Relaxed structures: Nb3Al

The amount of Lu in Nb3Al was varied, by putting it in place of one Nb atom in cells of 32, 16 and 8 atoms. In each cell the atoms and the lattice relaxed.

Nb3Al (Pm-3n), relaxed in LDA (VASP):
{"group": "Pm-3n", "cell": {"a": 5.131}, "sites": [["Al", "2a", 0, 0, 0], ["Nb", "6c", 0, 0.5, 0.25]]}

Nb3Al (Pm-3n), relaxed in HISS+SOC (our DFT code):
{"group": "Pm-3n", "cell": {"a": 5.162}, "sites": [["Al", "2a", 0, 0, 0], ["Nb", "6c", 0, 0.5, 0.25]]}

Nb3Al (Pm-3n), relaxed in vdW-DF-C09 (SIESTA):
{"group": "Pm-3n", "cell": {"a": 5.155}, "sites": [["Al", "2a", 0, 0, 0], ["Nb", "6c", 0, 0.5, 0.25]]}

Lu substituting for Nb in Nb3Al (Pm-3n), 4.17% Lu, relaxed in r2SCAN (our DFT code):
{"group": "I-4m2", "cell": {"a": 10.4, "c": 10.465}, "sites": [["Al", "8i", 0, 0.2466, 0.1198], ["Al", "8i", 0, 0.2474, 0.6292], ["Lu", "2c", 0, 0.5, 0.25], ["Nb", "2a", 0, 0, 0], ["Nb", "2b", 0, 0, 0.5], ["Nb", "2d", 0, 0.5, 0.75], ["Nb", "4e", 0, 0, 0.2441], ["Nb", "4f", 0, 0.5, 0.5159], ["Nb", "16j", 0.1215, 0.245, 0.3819], ["Nb", "16j", 0.1288, 0.2489, 0.8731]]}

Lu substituting for Nb in Nb3Al (Pm-3n), 4.17% Lu, relaxed in PBEsol (our DFT code):
{"group": "I-4m2", "cell": {"a": 10.317, "c": 10.378}, "sites": [["Al", "8i", 0, 0.2461, 0.1211], ["Al", "8i", 0, 0.2484, 0.6284], ["Lu", "2c", 0, 0.5, 0.25], ["Nb", "2a", 0, 0, 0], ["Nb", "2b", 0, 0, 0.5], ["Nb", "2d", 0, 0.5, 0.75], ["Nb", "4e", 0, 0, 0.2466], ["Nb", "4f", 0, 0.5, 0.5131], ["Nb", "16j", 0.1227, 0.2455, 0.3815], ["Nb", "16j", 0.1271, 0.2489, 0.8733]]}

Lu substituting for Nb in Nb3Al (Pm-3n), 4.17% Lu, relaxed in HSE06 (our DFT code):
{"group": "I-4m2", "cell": {"a": 10.373, "c": 10.443}, "sites": [["Al", "8i", 0, 0.2464, 0.6305], ["Al", "8i", 0, 0.2465, 0.1182], ["Lu", "2c", 0, 0.5, 0.25], ["Nb", "2a", 0, 0, 0], ["Nb", "2b", 0, 0, 0.5], ["Nb", "2d", 0, 0.5, 0.75], ["Nb", "4e", 0, 0, 0.2411], ["Nb", "4f", 0, 0.5, 0.5195], ["Nb", "16j", 0.1197, 0.2439, 0.3832], ["Nb", "16j", 0.1311, 0.2492, 0.8731]]}

Lu substituting for Nb in Nb3Al (Pm-3n), 8.33% Lu, relaxed in r2SCAN (our DFT code):
{"group": "I-42m", "cell": {"a": 7.388, "c": 10.517}, "sites": [["Al", "8i", 0.248, 0.248, 0.8747], ["Lu", "2b", 0, 0, 0.5], ["Nb", "2a", 0, 0, 0], ["Nb", "4e", 0, 0, 0.2367], ["Nb", "16j", 0.1207, 0.3716, 0.1301]]}

Lu substituting for Nb in Nb3Al (Pm-3n), 8.33% Lu, relaxed in PBEsol (our DFT code):
{"group": "I-42m", "cell": {"a": 7.33, "c": 10.425}, "sites": [["Al", "8i", 0.2479, 0.2479, 0.8749], ["Lu", "2b", 0, 0, 0.5], ["Nb", "2a", 0, 0, 0], ["Nb", "4e", 0, 0, 0.2382], ["Nb", "16j", 0.1211, 0.3716, 0.1298]]}

Lu substituting for Nb in Nb3Al (Pm-3n), 8.33% Lu, relaxed in HSE06 (our DFT code):
{"group": "I-42m", "cell": {"a": 7.373, "c": 10.515}, "sites": [["Al", "8i", 0.2475, 0.2475, 0.8747], ["Lu", "2b", 0, 0, 0.5], ["Nb", "2a", 0, 0, 0], ["Nb", "4e", 0, 0, 0.2337], ["Nb", "16j", 0.1199, 0.3706, 0.1324]]}

Lu substituting for Nb in Nb3Al (Pm-3n), 16.7% Lu, relaxed in r2SCAN (our DFT code):
{"group": "P-4m2", "cell": {"a": 5.209, "c": 5.441}, "sites": [["Al", "2g", 0, 0.5, 0.26], ["Lu", "1a", 0, 0, 0], ["Nb", "1d", 0, 0, 0.5], ["Nb", "4k", 0.2478, 0.5, 0.7311]]}

Lu substituting for Nb in Nb3Al (Pm-3n), 16.7% Lu, relaxed in PBEsol (our DFT code):
{"group": "P-4m2", "cell": {"a": 5.171, "c": 5.375}, "sites": [["Al", "2g", 0, 0.5, 0.2582], ["Lu", "1a", 0, 0, 0], ["Nb", "1d", 0, 0, 0.5], ["Nb", "4k", 0.2474, 0.5, 0.7324]]}

Lu substituting for Nb in Nb3Al (Pm-3n), 16.7% Lu, relaxed in LDA (VASP):
{"group": "P-4m2", "cell": {"a": 5.159, "c": 5.325}, "sites": [["Al", "2g", 0, 0.5, 0.2568], ["Lu", "1a", 0, 0, 0], ["Nb", "1d", 0, 0, 0.5], ["Nb", "4k", 0.2481, 0.5, 0.7338]]}

Lu substituting for Nb in Nb3Al (Pm-3n), 16.7% Lu, relaxed in SCAN (VASP):
{"group": "P-4m2", "cell": {"a": 5.221, "c": 5.419}, "sites": [["Al", "2g", 0, 0.5, 0.2578], ["Lu", "1a", 0, 0, 0], ["Nb", "1d", 0, 0, 0.5], ["Nb", "4k", 0.2487, 0.5, 0.7302]]}

Lu substituting for Nb in Nb3Al (Pm-3n), 16.7% Lu, relaxed in HSE06 (our DFT code):
{"group": "P-4m2", "cell": {"a": 5.183, "c": 5.497}, "sites": [["Al", "2g", 0, 0.5, 0.2628], ["Lu", "1a", 0, 0, 0], ["Nb", "1d", 0, 0, 0.5], ["Nb", "4k", 0.2463, 0.5, 0.7253]]}

Lu substituting for Nb in Nb3Al (Pm-3n), 16.7% Lu, relaxed in HISS+SOC (our DFT code):
{"group": "P-4m2", "cell": {"a": 5.182, "c": 5.49}, "sites": [["Al", "2g", 0, 0.5, 0.2639], ["Lu", "1a", 0, 0, 0], ["Nb", "1d", 0, 0, 0.5], ["Nb", "4k", 0.2472, 0.5, 0.7252]]}

Lu substituting for Nb in Nb3Al (Pm-3n), 16.7% Lu, relaxed in vdW-DF-C09 (SIESTA):
{"group": "P-4m2", "cell": {"a": 5.185, "c": 5.369}, "sites": [["Al", "2g", 0, 0.5, 0.256], ["Lu", "1a", 0, 0, 0], ["Nb", "1d", 0, 0, 0.5], ["Nb", "4k", 0.2477, 0.5, 0.7334]]}
